Crystal record: WMo2Se4Te2 (Cm)

The starting structure is that of MoSe2 (R3m), with 1/3 of the Mo replaced by W and 1/3 of the Se replaced by Te in one ordered arrangement.

Method
We optimised the atoms and lattice with plane-wave r2SCAN+D3(BJ) in VASP, keeping the symmetry. We then ran the hybrid HSE06+D3(BJ) (VASP) on the result. For comparison we relaxed it with rev-vdW-DF2 (VASP).

Computing times, on virtual CPUs of a shared AMD EPYC server
Method | k-points | One run
r2SCAN+D3(BJ) (VASP) | 7×7×7 | not given
r2SCAN+D3(BJ) (GPAW) | 7×7×7 | 16 min on 8 CPUs
rev-vdW-DF2 (VASP) | 7×7×7 | not given
r2SCAN (VASP) | 7×7×7 | not given
TASK (VASP) | 7×7×7 | not given
HSE06+D3(BJ) (VASP) | 4×4×4 | not given
N12-SX (VASP) | 4×4×4 | not given
One run is the wall time to compute the 9-atom cell from scratch, at fixed geometry with those k-points, plus any analysis of its bands, orbitals and charges, which differs between methods.

Spin-orbit coupling is left out of the properties listed below, though the crystal holds Te and W.

Structure
The crystal is monoclinic (Cm). Its primitive cell in JSON:
{"lattice_angstrom": [[0.0, -3.3842, 0.0], [-6.7881, 1.6921, -0.0142], [-1.187, 1.6921, -8.6904]], "species": ["Se", "Se", "Se", "Se", "Mo", "Mo", "Te", "Te", "W"], "fractional": [[0.4405, 0.7431, 0.1379], [0.6604, 0.2339, 0.087], [0.1122, 0.7539, 0.4705], [0.7793, 0.7534, 0.8052], [0.1041, 0.9887, 0.2194], [0.7749, 0.9944, 0.5555], [0.3398, 0.2694, 0.4102], [0.0115, 0.2697, 0.7533], [0.4427, 0.9906, 0.8947]]}

Properties
Method | Band gap (eV) | Formation energy (eV/atom) | Volume per atom (Å³) | Harmonic-mean hole mass (m_e)
r2SCAN+D3(BJ) | 0.94 | −0.531 | 22.18 | 0.99
HSE06+D3(BJ) | 1.31 | n/a | n/a | n/a
rev-vdW-DF2 | 0.79 | −0.472 | 22.19 | 1.09

In r2SCAN+D3(BJ) the gap is indirect; the conduction edge is mainly Mo d.

Stability
At 0 K, the machine-learned potential PET-OMat-S+D3(BJ) finds no imaginary vibration in a supercell of 72 atoms.